Relaxed structures: InAlSb2

One point defect at a time was put into InAlSb2: Al vacancy; In-on-Al antisite. The perfect cell has 32 atoms. Its lattice was held, and the atoms relaxed.

A neutral Al vacancy in InAlSb2 (P-4m2), 32-atom cell, relaxed in LDA (VASP):
{"group": "I-42m", "cell": {"a": 12.598, "c": 12.54}, "sites": [["Al", "2a", 0, 0, 0], ["Al", "4c", 0, 0.5, 0], ["Al", "8i", 0.2455, 0.2455, 0.506], ["In", "16j", 0.0065, 0.2435, 0.7426], ["Sb", "8i", 0.1078, 0.1078, 0.5957], ["Sb", "8i", 0.1254, 0.1254, 0.1207], ["Sb", "16j", 0.1265, 0.3734, 0.3811]]}

A neutral In-on-Al antisite in InAlSb2 (P-4m2), 32-atom cell, relaxed in LDA (VASP):
{"group": "I-42m", "cell": {"a": 12.598, "c": 12.54}, "sites": [["Al", "2a", 0, 0, 0], ["Al", "4c", 0, 0.5, 0], ["Al", "8i", 0.2483, 0.2483, 0.0001], ["In", "2b", 0, 0, 0.5], ["In", "16j", 0.0002, 0.2517, 0.2485], ["Sb", "8i", 0.1242, 0.1242, 0.1176], ["Sb", "8i", 0.1303, 0.1303, 0.6224], ["Sb", "16j", 0.1243, 0.3747, 0.3838]]}
